Relaxed structures: CoNiSi4

One point defect at a time was put into strained CoNiSi4: Co vacancy; Si-on-Co antisite; Si interstitial. The perfect cell has 24 atoms. Its lattice was held, and the atoms relaxed.

A neutral Co vacancy in CoNiSi4 (P4/mmm), under -1% of biaxial strain in the (001) plane, 24-atom cell, relaxed in PBEsol (VASP):
{"group": "I-42m", "cell": {"a": 7.466, "c": 10.825}, "sites": [["Co", "2a", 0, 0, 0], ["Co", "4c", 0, 0.5, 0], ["Ni", "8i", 0.2341, 0.2341, 0.7411], ["Si", "16j", 0.0058, 0.249, 0.1232], ["Si", "16j", 0.0158, 0.2469, 0.3785]]}

A neutral Si-on-Co antisite in CoNiSi4 (P4/mmm), under -1% of biaxial strain in the (001) plane, 24-atom cell, relaxed in PBEsol (VASP):
{"group": "I4/mmm", "cell": {"a": 7.466, "c": 10.825}, "sites": [["Co", "2b", 0, 0, 0.5], ["Co", "4c", 0, 0.5, 0], ["Ni", "8f", 0.25, 0.25, 0.25], ["Si", "2a", 0, 0, 0], ["Si", "16n", 0, 0.2469, 0.3785], ["Si", "16n", 0, 0.2617, 0.1297]]}

A neutral Si interstitial in CoNiSi4 (P4/mmm), under -1% of biaxial strain in the (001) plane, 24-atom cell, relaxed in PBEsol (VASP):
{"group": "I4/mmm", "cell": {"a": 7.466, "c": 10.825}, "sites": [["Co", "4d", 0, 0.5, 0.25], ["Co", "4e", 0, 0, 0.2516], ["Ni", "8h", 0.2483, 0.2483, 0], ["Si", "2a", 0, 0, 0], ["Si", "16n", 0, 0.2483, 0.3757], ["Si", "16n", 0, 0.2597, 0.135]]}
